Magnetic moments of SrCo4CrO7 (Cmc21)

The starting structure is that of BaCo4InO7 (P63mc), with In replaced by Cr, and Ba replaced by Sr.

Method
VASP relaxed the atoms and the lattice in PBE+U, with PBE PAW potentials (O, Cr_pv, Co, Sr_sv), a 520 eV cutoff, Gaussian smearing of 0.05 eV, U = 3.7 eV on Cr d, U = 3.32 eV on Co d and 4×4×2 k-points along the computed cell's own vectors. r2SCAN was run once at that geometry, with no U, from the same starting spins. Its potential for Cr has the 3p shell in the core. The spins are collinear and spin–orbit coupling is left out, so no moment has an orbital part. An atom's moment is the part within a sphere round it, so the atoms' moments needn't add up to the cell's. In a test, such moments on V to Ni lay typically 0.2 to 0.4 μB from measured ordered moments. In a test, a search of spin orders like the one below ended with antiparallel spins for three in four known antiferromagnets, and with parallel ones for seven in eight ferromagnets.

Computing times, on virtual CPUs of a shared Intel Xeon server
Method | k-points | Work | Runs | Total CPU time
PBE+U (VASP) | 4×4×2 | 1 cell of 26 atoms, relaxed | 39 | 35 h
r2SCAN (VASP) | 4×4×2 | 1 cell of 26 atoms, fixed geometry | 1 | 2.1 h
A total includes any relaxation, mostly from another method's geometry, and further runs for band edges, spin states, other properties or references, whose cells and meshes can differ.

A machine-learned potential finds that the relaxed structure, once disturbed, distorts and gains about 5 meV per atom or more. The PBE+U formation energy is against the pure elements, each relaxed by the same method but with no U on Cr or Co. It includes the fitted corrections of Wang et al. (2021) that the Materials Project uses: −0.687 eV for each O, −1.999 eV for each Cr and −1.638 eV for each Co. In a test on known compounds, such values lay typically 0.05 eV per atom from measured enthalpies, and over 0.18 in one case of ten. It doesn't show whether the crystal is stable against other compounds.

Structure
The crystal is orthorhombic, Cmc21 (No. 36), with a = 6.174 Å, b = 10.422 Å, c = 9.949 Å. These and the sites are of the conventional cell, and the computed one has 26 atoms.

Element | Site | Position | Spin moment in PBE+U (μB) | Spin moment in r2SCAN (μB)
O | 8b | 0.2762, 0.0722, 0.4876 | −0.02 | −0.02
O | 4a | 0, 0.1797, 0.0079 | −0.21 | −0.23
O | 4a | 0, 0.0123, 0.2391 | −0.10 | −0.09
O | 8b | 0.2478, 0.2599, 0.2762 | −0.16 | −0.11
O | 4a | 0, 0.5331, 0.2358 | 0.11 | 0.16
Cr | 4a | 0, 0.6703, 0.3783 | 2.92 | 2.84
Co | 8b | 0.2398, 0.4228, 0.1815 | 2.52 | 2.42
Co | 4a | 0, 0.1909, 0.1985 | −2.86 | −2.67
Co | 4a | 0, 0.0013, 0.9367 | −2.63 | −2.60
Sr | 4a | 0, 0.3598, 0.4901 | 0.00 | 0.00

Results
Net spin moment of the 26-atom cell: PBE+U gives 4.00 μB, r2SCAN gives 4.15 μB
Formation energy: PBE+U gives −1.764 eV/atom
Volume: PBE+U gives 12.31 Å³ per atom

In PBE+U the state given has antiparallel spins that don't cancel, and a gap at the computed k-points. Its spins started with sizes of 4 μB on Cr and 0.6 μB on Co. The crystal was first relaxed from a start with parallel spins, and two other patterns of signs were then tried at that geometry. The lower lay 83 meV per atom of Co or Cr below the first state, so it was relaxed in its turn and is the one given. The first had parallel spins, with a net moment of 28.00 μB for this cell. An order that wasn't tried may lie lower. The relaxation kept the symmetry of the atoms and their starting spins. Any distortions of under 0.02 Å were then averaged out. The crystal started in the space group P63mc and ended in Cmc21. That change may belong to this one state at 0 K, and need not be seen in a sample.